Relaxed structures: TiCo2Al

The amount of Fe in TiCo2Al was varied, by putting it in place of one Al atom in cells of 32 and 16 atoms. In each cell the atoms and the lattice relaxed.

Fe substituting for Al in TiCo2Al (P4/mmm), 12.5% Fe, spin-polarized, relaxed in PBE (VASP):
{"group": "I4/mmm", "cell": {"a": 8.221, "c": 11.731}, "sites": [["Al", "2a", 0, 0, 0], ["Al", "4c", 0, 0.5, 0], ["Al", "4d", 0, 0.5, 0.25], ["Al", "4e", 0, 0, 0.2493], ["Co", "16n", 0, 0.2478, 0.3753], ["Co", "16n", 0, 0.2503, 0.1243], ["Fe", "2b", 0, 0, 0.5], ["Ti", "8f", 0.25, 0.25, 0.25], ["Ti", "8h", 0.2498, 0.2498, 0.5]]}

Fe substituting for Al in TiCo2Al (P4/mmm), 25% Fe, spin-polarized, relaxed in PBE (VASP):
{"group": "I4/mmm", "cell": {"a": 8.226, "c": 5.856}, "sites": [["Al", "2a", 0, 0, 0], ["Al", "4c", 0, 0.5, 0], ["Co", "16n", 0, 0.2482, 0.2505], ["Fe", "2b", 0, 0, 0.5], ["Ti", "8h", 0.2492, 0.2492, 0.5]]}
